Relaxed structures: PbO

In PbO, every Pb atom was replaced by Ge, Sr, Sn or Ba. Each began in the structure of PbO, and the atoms and the lattice relaxed within its symmetry.

GeO (Pbcm), unstable to distortion according to a learned potential, relaxed in rev-vdW-DF2 (VASP):
{"group": "Pbcm", "cell": {"a": 5.463, "b": 5.059, "c": 4.411}, "sites": [["Ge", "4d", 0.2174, 0.0255, 0.75], ["O", "4d", 0.1203, 0.1017, 0.25]]}

SrO (Fm-3m), relaxed in rev-vdW-DF2 (VASP):
{"group": "Fm-3m", "cell": {"a": 5.165}, "sites": [["O", "4a", 0, 0, 0], ["Sr", "4b", 0, 0, 0.5]]}

SnO (Pbcm), relaxed in rev-vdW-DF2 (VASP):
{"group": "Pbcm", "cell": {"a": 5.872, "b": 5.516, "c": 4.484}, "sites": [["O", "4d", 0.1216, 0.105, 0.25], ["Sn", "4d", 0.2278, 0.0156, 0.75]]}

BaO (Fm-3m), relaxed in rev-vdW-DF2 (VASP):
{"group": "Fm-3m", "cell": {"a": 5.527}, "sites": [["Ba", "4b", 0, 0, 0.5], ["O", "4a", 0, 0, 0]]}

BaO (Pbcm), held on the lattice of PbO, relaxed in rev-vdW-DF2 (VASP):
{"group": "Pbcm", "cell": {"a": 5.941, "b": 5.527, "c": 4.785}, "sites": [["Ba", "4d", 0.2472, 0.5219, 0.25], ["O", "4d", 0.2035, 0.0552, 0.25]]}
